Relaxed structures: TiPt3Al5

In TiPt3Al5, every Pt atom was replaced by Co, Ni or Ru. Each began in the structure of TiPt3Al5, and the atoms and the lattice relaxed within its symmetry.

TiCo3Al5 (Imm2), relaxed in PBEsol (VASP):
{"group": "Imm2", "cell": {"a": 4.1, "b": 11.255, "c": 5.771}, "sites": [["Al", "2b", 0, 0.5, 0.2682], ["Al", "4d", 0, 0.1587, 0.7279], ["Al", "4d", 0, 0.1688, 0.26], ["Co", "2a", 0, 0, 0.0098], ["Co", "4d", 0, 0.329, 0.9874], ["Ti", "2b", 0, 0.5, 0.7714]]}

TiNi3Al5 (Imm2), relaxed in PBEsol (VASP):
{"group": "Imm2", "cell": {"a": 4.037, "b": 11.831, "c": 5.691}, "sites": [["Al", "2b", 0, 0.5, 0.2562], ["Al", "4d", 0, 0.1639, 0.7443], ["Al", "4d", 0, 0.1688, 0.2526], ["Ni", "2a", 0, 0, 0.0072], ["Ni", "4d", 0, 0.3338, 0.9949], ["Ti", "2b", 0, 0.5, 0.7528]]}

TiRu3Al5 (Imm2), relaxed in PBEsol (VASP):
{"group": "Imm2", "cell": {"a": 4.176, "b": 12.227, "c": 5.845}, "sites": [["Al", "2b", 0, 0.5, 0.7488], ["Al", "4d", 0, 0.1654, 0.7455], ["Al", "4d", 0, 0.1663, 0.2568], ["Ru", "2a", 0, 0, 0.9988], ["Ru", "4d", 0, 0.3334, 0.0032], ["Ti", "2b", 0, 0.5, 0.2414]]}

TiCo3Al5 (Imm2), held on the lattice of TiPt3Al5, relaxed in r2SCAN (VASP):
{"group": "Imm2", "cell": {"a": 4.219, "b": 12.508, "c": 5.948}, "sites": [["Al", "2b", 0, 0.5, 0.2562], ["Al", "4d", 0, 0.1612, 0.7421], ["Al", "4d", 0, 0.1651, 0.2529], ["Co", "2a", 0, 0, 0.0109], ["Co", "4d", 0, 0.3345, 0.9884], ["Ti", "2b", 0, 0.5, 0.766]]}

TiCo3Al5 (Imm2), held on the lattice of TiPt3Al5, relaxed in PBEsol (VASP):
{"group": "Imm2", "cell": {"a": 4.21, "b": 12.475, "c": 5.934}, "sites": [["Al", "2b", 0, 0.5, 0.257], ["Al", "4d", 0, 0.1622, 0.7426], ["Al", "4d", 0, 0.1652, 0.2521], ["Co", "2a", 0, 0, 0.0116], ["Co", "4d", 0, 0.3354, 0.9883], ["Ti", "2b", 0, 0.5, 0.7656]]}
